Relaxed structures: TiO2

In TiO2, every Ti atom was replaced by Ge, Sn or Hf. Each began in the structure of TiO2, and the atoms and the lattice relaxed within its symmetry.

GeO2 (Pbcn), relaxed in r2SCAN+rVV10 (VASP):
{"group": "Pbcn", "cell": {"a": 4.317, "b": 5.335, "c": 4.791}, "sites": [["Ge", "4c", 0, 0.1577, 0.75], ["O", "8d", 0.2326, 0.1124, 0.4205]]}

SnO2 (Pbcn), relaxed in PBE (CP2K):
{"group": "Pbcn", "cell": {"a": 4.831, "b": 5.859, "c": 5.344}, "sites": [["O", "8d", 0.2313, 0.1031, 0.4242], ["Sn", "4c", 0, 0.171, 0.75]]}

HfO2 (Pbcn), relaxed in PBEsol (VASP):
{"group": "Pbcn", "cell": {"a": 4.882, "b": 5.697, "c": 5.188}, "sites": [["Hf", "4c", 0, 0.1778, 0.75], ["O", "8d", 0.2253, 0.1062, 0.4224]]}

HfO2 (Pbcn), relaxed in r2SCAN+rVV10 (VASP):
{"group": "Pbcn", "cell": {"a": 4.876, "b": 5.695, "c": 5.191}, "sites": [["Hf", "4c", 0, 0.1783, 0.75], ["O", "8d", 0.2261, 0.1058, 0.4229]]}

HfO2 (Pbcn), relaxed in PBE (CP2K):
{"group": "Pbcn", "cell": {"a": 4.899, "b": 5.739, "c": 5.221}, "sites": [["Hf", "4c", 0, 0.1781, 0.75], ["O", "8d", 0.2249, 0.1076, 0.4226]]}

SnO2 (Pbcn), held on the lattice of TiO2, relaxed in PBEsol (VASP):
{"group": "Pbcn", "cell": {"a": 4.541, "b": 5.498, "c": 4.886}, "sites": [["O", "8d", 0.2435, 0.0848, 0.4319], ["Sn", "4c", 0, 0.1833, 0.75]]}

SnO2 (Pbcn), held on the lattice of TiO2, relaxed in r2SCAN+rVV10 (VASP):
{"group": "Pbcn", "cell": {"a": 4.535, "b": 5.507, "c": 4.903}, "sites": [["O", "8d", 0.242, 0.0892, 0.4292], ["Sn", "4c", 0, 0.1796, 0.75]]}

SnO2 (Pbcn), held on the lattice of TiO2, relaxed in PBE (CP2K):
{"group": "Pbcn", "cell": {"a": 4.586, "b": 5.58, "c": 4.931}, "sites": [["O", "8d", 0.2427, 0.0857, 0.4329], ["Sn", "4c", 0, 0.1857, 0.75]]}
